Relaxed structures from a DFT study of V on Zn's site in ZnO (P63mc)

They can include metastable forms, forms that only their symmetry keeps from distorting, and reference structures, such as a clean host or a free molecule. Many lattices were held, and may come from another functional.

A supercell with the defect (36 O, 1 V and 35 Zn atoms, charge +3), relaxed in r2SCAN:
72
Lattice="9.7223 0 0 4.8612 8.4198 0 0 0 10.4402" pbc="T T T"
Zn 3.333 1.923 0.022
Zn 6.397 1.922 0.022
V 9.727 1.873 0.011
Zn 8.019 4.731 0.023
Zn 11.434 4.732 0.022
Zn 6.486 7.382 0.023
Zn 12.966 7.384 0.023
Zn 9.726 7.487 0.023
O 9.721 1.869 1.749
O 3.229 1.871 1.963
O 6.489 1.871 1.963
O 4.859 4.675 1.953
O 8.102 4.666 1.963
O 11.338 4.666 1.963
O 6.472 7.489 1.963
O 9.72 7.482 1.984
O 12.967 7.489 1.963
Zn 4.858 0.927 2.627
Zn 3.253 3.748 2.63
Zn 6.463 3.748 2.63
Zn 4.857 6.528 2.631
Zn 8.103 6.548 2.627
Zn 11.335 6.548 2.627
Zn 1.731 0.867 2.676
Zn 7.985 0.867 2.676
Zn 9.719 3.871 2.677
O 1.616 0.941 4.601
O 4.863 0.943 4.59
O 8.111 0.942 4.601
O 3.239 3.742 4.591
O 6.488 3.742 4.591
O 9.725 3.737 4.601
O 8.1 6.549 4.59
O 11.349 6.549 4.59
O 4.863 6.555 4.592
Zn 3.261 1.885 5.225
Zn 6.468 1.885 5.225
Zn 9.726 1.874 5.215
Zn 4.865 4.68 5.208
Zn 8.087 4.69 5.225
Zn 11.364 4.69 5.225
Zn 6.484 7.467 5.225
Zn 9.726 7.487 5.206
Zn 12.968 7.467 5.225
O 3.235 1.868 7.222
O 6.482 1.868 7.222
O 9.72 1.869 7.232
O 4.859 4.676 7.188
O 8.102 4.674 7.223
O 11.338 4.674 7.223
O 6.479 7.485 7.223
O 9.72 7.482 7.185
O 12.961 7.485 7.223
Zn 1.63 0.925 7.699
Zn 8.086 0.926 7.699
Zn 9.719 3.754 7.699
Zn 4.858 0.917 7.798
Zn 3.251 3.748 7.799
Zn 6.464 3.747 7.8
Zn 4.858 6.53 7.799
Zn 8.113 6.554 7.799
Zn 11.325 6.555 7.799
O 4.864 0.926 9.796
O 3.233 3.737 9.79
O 6.496 3.737 9.79
O 4.864 6.562 9.79
O 8.115 6.555 9.796
O 11.336 6.556 9.796
O 1.44 1.041 9.893
O 8.288 1.043 9.893
O 9.726 3.532 9.893
Zn 4.865 4.679 10.421

A supercell with the defect (96 O, 1 V and 95 Zn atoms, charge +3), relaxed in r2SCAN:
192
Lattice="12.9631 0 0 6.4815 11.2264 0 0 0 15.6603" pbc="T T T"
Zn 3.354 1.928 0.03
Zn 9.61 1.927 0.029
V 12.963 1.871 0.011
Zn 11.237 4.748 0.029
Zn 14.69 4.747 0.029
Zn 12.964 7.503 0.002
Zn 8.11 10.164 0.03
Zn 17.817 10.165 0.029
Zn 11.36 10.281 0.002
Zn 14.568 10.281 0.002
O 12.963 1.871 1.752
O 3.227 1.873 1.968
O 6.481 1.872 1.952
O 9.735 1.873 1.968
O 4.854 4.673 1.955
O 8.107 4.674 1.956
O 11.346 4.664 1.968
O 14.579 4.664 1.968
O 6.481 7.49 1.956
O 9.72 7.483 1.952
O 12.963 7.477 1.973
O 16.205 7.483 1.952
O 8.092 10.3 1.968
O 11.337 10.293 1.973
O 14.588 10.293 1.973
O 17.833 10.3 1.968
Zn 4.885 0.929 2.623
Zn 8.077 0.929 2.623
Zn 6.48 3.745 2.604
Zn 3.26 3.753 2.641
Zn 9.7 3.753 2.641
Zn 4.864 6.545 2.605
Zn 8.098 6.546 2.605
Zn 11.334 6.572 2.623
Zn 14.591 6.572 2.623
Zn 6.48 9.33 2.641
Zn 9.738 9.336 2.623
Zn 16.187 9.336 2.623
Zn 12.962 9.354 2.615
Zn 1.735 0.868 2.688
Zn 11.227 0.868 2.688
Zn 12.962 3.875 2.688
O 1.604 0.946 4.599
O 4.853 0.94 4.585
O 8.112 0.94 4.585
O 11.36 0.946 4.599
O 3.235 3.739 4.595
O 6.482 3.742 4.575
O 9.729 3.739 4.595
O 12.964 3.724 4.6
O 11.344 6.54 4.585
O 14.584 6.54 4.585
O 4.861 6.55 4.575
O 8.104 6.55 4.575
O 6.482 9.363 4.595
O 9.715 9.362 4.585
O 12.964 9.356 4.584
O 16.213 9.362 4.585
Zn 6.483 1.875 5.224
Zn 4.868 4.682 5.222
Zn 8.097 4.682 5.222
Zn 6.483 7.478 5.223
Zn 9.721 7.484 5.224
Zn 12.964 7.486 5.225
Zn 16.208 7.484 5.224
Zn 11.345 10.291 5.225
Zn 14.584 10.291 5.225
Zn 3.251 1.878 5.255
Zn 9.714 1.878 5.255
Zn 12.964 1.872 5.294
Zn 11.333 4.684 5.255
Zn 14.595 4.684 5.255
Zn 8.102 10.281 5.255
Zn 17.826 10.281 5.255
O 3.234 1.869 7.221
O 6.481 1.869 7.196
O 9.728 1.869 7.221
O 4.857 4.676 7.196
O 8.104 4.676 7.196
O 11.347 4.673 7.221
O 14.578 4.673 7.222
O 6.481 7.488 7.197
O 9.723 7.485 7.196
O 12.962 7.481 7.198
O 16.202 7.485 7.197
O 8.099 10.297 7.222
O 11.339 10.292 7.197
O 14.586 10.292 7.197
O 17.826 10.297 7.221
O 12.963 1.871 7.254
Zn 4.866 0.932 7.829
Zn 8.096 0.933 7.829
Zn 3.245 3.745 7.84
Zn 6.481 3.742 7.82
Zn 9.716 3.745 7.839
Zn 4.861 6.548 7.82
Zn 8.101 6.548 7.82
Zn 11.341 6.554 7.829
Zn 14.583 6.554 7.829
Zn 6.481 9.349 7.84
Zn 9.726 9.352 7.83
Zn 12.962 9.355 7.815
Zn 16.199 9.352 7.829
Zn 1.628 0.931 7.869
Zn 11.334 0.931 7.869
Zn 12.962 3.751 7.869
O 4.863 0.936 9.814
O 8.102 0.936 9.814
O 3.242 3.743 9.828
O 6.482 3.741 9.802
O 9.723 3.743 9.828
O 4.861 6.55 9.802
O 8.104 6.55 9.802
O 11.343 6.55 9.814
O 14.585 6.55 9.814
O 6.482 9.356 9.828
O 9.724 9.355 9.815
O 12.964 9.356 9.797
O 16.204 9.355 9.814
O 1.626 0.933 9.863
O 11.339 0.933 9.863
O 12.964 3.748 9.863
Zn 3.263 1.878 10.431
Zn 6.482 1.876 10.42
Zn 9.701 1.878 10.431
Zn 12.964 1.872 10.417
Zn 4.872 4.684 10.418
Zn 8.092 4.684 10.418
Zn 11.327 4.694 10.432
Zn 14.601 4.694 10.431
Zn 6.483 7.473 10.418
Zn 9.72 7.483 10.421
Zn 12.964 7.492 10.417
Zn 16.208 7.483 10.421
Zn 8.108 10.27 10.432
Zn 11.35 10.288 10.417
Zn 14.578 10.288 10.417
Zn 17.82 10.27 10.431
O 3.242 1.872 12.45
O 6.481 1.873 12.412
O 9.72 1.872 12.45
O 4.865 4.679 12.408
O 8.097 4.68 12.408
O 6.481 7.478 12.408
O 9.721 7.483 12.413
O 12.963 7.486 12.406
O 16.205 7.482 12.412
O 11.345 10.289 12.407
O 14.581 10.289 12.406
O 12.962 1.87 12.471
O 11.34 4.677 12.451
O 14.585 4.677 12.45
O 8.1 10.288 12.451
O 17.825 10.288 12.45
Zn 1.639 0.924 12.908
Zn 11.323 0.924 12.908
Zn 12.963 3.763 12.908
Zn 4.88 0.922 13.017
Zn 8.082 0.922 13.017
Zn 6.481 3.742 13.02
Zn 3.264 3.755 13.02
Zn 9.697 3.755 13.02
Zn 4.862 6.547 13.02
Zn 8.101 6.547 13.02
Zn 11.345 6.571 13.017
Zn 14.581 6.571 13.017
Zn 6.481 9.326 13.02
Zn 9.743 9.345 13.017
Zn 16.183 9.345 13.017
Zn 12.963 9.355 13.022
O 4.846 0.923 15.012
O 8.118 0.923 15.012
O 3.232 3.737 15.015
O 6.482 3.73 15.01
O 9.732 3.737 15.015
O 11.362 6.541 15.012
O 14.566 6.541 15.011
O 4.852 6.554 15.01
O 8.112 6.554 15.01
O 6.482 9.366 15.015
O 9.725 9.375 15.012
O 12.964 9.355 15.011
O 16.202 9.375 15.012
O 1.437 1.044 15.119
O 11.526 1.042 15.119
O 12.965 3.528 15.118
Zn 6.482 1.864 15.637
Zn 4.886 4.691 15.641
Zn 8.078 4.691 15.641
Zn 6.482 7.456 15.642
Zn 9.729 7.488 15.637
Zn 16.199 7.488 15.637

A supercell with the defect (36 O, 1 V and 35 Zn atoms, charge +3), relaxed in HSE06 with r2SCAN's correction to the forces for the k-mesh:
72
Lattice="9.7644 0 0 4.8822 8.4562 0 0 0 10.4873" pbc="T T T"
Zn 3.35 1.938 0.027
Zn 6.418 1.94 0.028
V 9.768 1.88 0.012
Zn 8.044 4.751 0.028
Zn 11.49 4.751 0.027
Zn 6.509 7.407 0.028
Zn 13.026 7.407 0.029
Zn 9.768 7.519 0.023
O 9.764 1.877 1.733
O 3.247 1.881 1.974
O 6.514 1.882 1.974
O 4.881 4.696 1.966
O 8.136 4.69 1.974
O 11.39 4.689 1.975
O 6.502 7.518 1.975
O 9.763 7.516 1.995
O 13.024 7.518 1.975
Zn 4.88 0.93 2.642
Zn 3.269 3.766 2.646
Zn 6.492 3.766 2.646
Zn 4.881 6.556 2.647
Zn 8.142 6.579 2.642
Zn 11.383 6.579 2.642
Zn 1.75 0.865 2.682
Zn 8.008 0.864 2.682
Zn 9.762 3.901 2.681
O 1.626 0.943 4.614
O 4.884 0.944 4.613
O 8.142 0.943 4.614
O 3.254 3.758 4.616
O 6.514 3.759 4.616
O 9.767 3.756 4.613
O 4.884 6.581 4.617
O 8.137 6.577 4.613
O 11.396 6.577 4.613
Zn 3.275 1.893 5.247
Zn 6.494 1.893 5.246
Zn 9.767 1.881 5.213
Zn 4.885 4.7 5.238
Zn 8.121 4.71 5.246
Zn 11.414 4.71 5.247
Zn 6.512 7.497 5.247
Zn 9.767 7.519 5.237
Zn 13.023 7.497 5.247
O 9.762 1.878 7.241
O 4.88 4.696 7.228
O 9.763 7.515 7.227
O 3.25 1.876 7.255
O 6.51 1.876 7.254
O 8.138 4.695 7.254
O 11.387 4.695 7.255
O 6.508 7.518 7.255
O 13.017 7.518 7.255
Zn 1.633 0.932 7.708
Zn 8.125 0.932 7.707
Zn 9.761 3.766 7.709
Zn 4.879 0.923 7.838
Zn 3.264 3.763 7.836
Zn 6.495 3.763 7.836
Zn 4.88 6.561 7.836
Zn 8.148 6.582 7.839
Zn 11.376 6.582 7.839
O 4.884 0.933 9.848
O 3.248 3.754 9.838
O 6.52 3.755 9.838
O 4.885 6.587 9.838
O 8.146 6.582 9.849
O 11.387 6.582 9.848
O 1.424 1.057 9.945
O 8.345 1.059 9.947
O 9.766 3.523 9.946
Zn 4.884 4.699 10.474

A supercell with the defect (36 O, 1 V and 35 Zn atoms, charge +3), relaxed in PBEsol with r2SCAN's correction to the forces for the k-mesh:
72
Lattice="9.708 0 0 4.854 8.4074 0 0 0 10.449" pbc="T T T"
Zn 3.327 1.92 0.024
Zn 6.388 1.922 0.024
V 9.712 1.87 0.007
Zn 8.006 4.726 0.025
Zn 11.416 4.724 0.024
Zn 6.478 7.371 0.025
Zn 12.948 7.373 0.024
Zn 9.713 7.477 0.028
O 9.705 1.865 1.748
O 3.223 1.869 1.964
O 6.479 1.87 1.964
O 4.851 4.669 1.956
O 8.089 4.66 1.964
O 11.321 4.658 1.964
O 6.463 7.477 1.964
O 9.706 7.471 1.987
O 12.949 7.477 1.964
Zn 4.85 0.927 2.632
Zn 3.247 3.742 2.635
Zn 6.453 3.743 2.636
Zn 4.851 6.519 2.636
Zn 8.092 6.539 2.632
Zn 11.319 6.538 2.632
Zn 1.722 0.869 2.674
Zn 7.976 0.867 2.676
Zn 9.704 3.858 2.675
O 1.614 0.941 4.599
O 4.857 0.942 4.594
O 8.1 0.941 4.6
O 3.235 3.737 4.595
O 6.479 3.737 4.596
O 9.711 3.731 4.6
O 4.858 6.547 4.596
O 8.09 6.539 4.594
O 11.334 6.539 4.594
Zn 3.254 1.881 5.231
Zn 6.461 1.882 5.232
Zn 9.712 1.872 5.222
Zn 4.858 4.674 5.213
Zn 8.079 4.682 5.232
Zn 11.346 4.682 5.231
Zn 6.476 7.459 5.231
Zn 9.713 7.477 5.212
Zn 12.95 7.459 5.232
O 3.231 1.864 7.226
O 6.471 1.864 7.226
O 9.705 1.866 7.235
O 4.851 4.668 7.192
O 8.089 4.667 7.227
O 11.321 4.667 7.226
O 6.47 7.473 7.226
O 9.706 7.471 7.19
O 12.941 7.473 7.226
Zn 1.627 0.922 7.712
Zn 8.073 0.923 7.713
Zn 9.704 3.748 7.712
Zn 4.85 0.915 7.808
Zn 3.246 3.741 7.807
Zn 6.455 3.741 7.807
Zn 4.851 6.52 7.807
Zn 8.101 6.544 7.807
Zn 11.308 6.544 7.808
O 4.857 0.925 9.803
O 3.228 3.732 9.795
O 6.485 3.733 9.795
O 8.105 6.547 9.802
O 11.319 6.547 9.803
O 4.858 6.551 9.795
O 1.442 1.039 9.896
O 8.271 1.039 9.897
O 9.712 3.531 9.896
Zn 4.857 4.672 10.436
